Relaxed structures: CBr3F

In CBr3F at 6 GPa, every Br atom was replaced by Cl or I. Each began in the structure of CBr3F, and the atoms and the lattice relaxed at 6 GPa within its symmetry.

CBr3F (Pnma), at 6 GPa, relaxed in HSE06+D3 (VASP):
{"group": "Pnma", "cell": {"a": 7.618, "b": 8.947, "c": 5.956}, "sites": [["Br", "4c", 0.2127, 0.75, 0.1424], ["Br", "8d", 0.087, 0.573, 0.7184], ["C", "4c", 0.0582, 0.75, 0.8916], ["F", "4c", 0.1075, 0.25, 0.0275]]}

CCl3F (Pnma), at 6 GPa, relaxed in HSE06+D3 (VASP):
{"group": "Pnma", "cell": {"a": 7.481, "b": 8.304, "c": 5.624}, "sites": [["C", "4c", 0.0591, 0.75, 0.8884], ["Cl", "4c", 0.2074, 0.75, 0.1245], ["Cl", "8d", 0.0826, 0.5774, 0.7185], ["F", "4c", 0.1081, 0.25, 0.0205]]}

CCl3F (Pnma), at 6 GPa, relaxed in rVV10 (our DFT code):
{"group": "Pnma", "cell": {"a": 7.228, "b": 8.233, "c": 5.774}, "sites": [["C", "4c", 0.05, 0.75, 0.89], ["Cl", "4c", 0.2092, 0.75, 0.1212], ["Cl", "8d", 0.0723, 0.5723, 0.7213], ["F", "4c", 0.1237, 0.25, 0.0162]]}

CCl3F (Pnma), at 6 GPa, relaxed in r2SCAN+D3(BJ) (our DFT code):
{"group": "Pnma", "cell": {"a": 7.285, "b": 8.266, "c": 5.703}, "sites": [["C", "4c", 0.0527, 0.75, 0.8906], ["Cl", "4c", 0.2079, 0.75, 0.1242], ["Cl", "8d", 0.077, 0.5747, 0.7215], ["F", "4c", 0.1171, 0.25, 0.0191]]}

CI3F (Pnma), at 6 GPa, relaxed in HSE06+D3 (VASP):
{"group": "Pnma", "cell": {"a": 7.841, "b": 9.817, "c": 6.382}, "sites": [["C", "4c", 0.0607, 0.75, 0.8932], ["F", "4c", 0.1039, 0.25, 0.0351], ["I", "4c", 0.2209, 0.75, 0.1597], ["I", "8d", 0.0955, 0.5681, 0.7202]]}

CI3F (Pnma), at 6 GPa, relaxed in rVV10 (our DFT code):
{"group": "Pnma", "cell": {"a": 7.779, "b": 9.926, "c": 6.426}, "sites": [["C", "4c", 0.0578, 0.75, 0.8921], ["F", "4c", 0.1119, 0.25, 0.04], ["I", "4c", 0.2184, 0.75, 0.1666], ["I", "8d", 0.0946, 0.565, 0.7194]]}
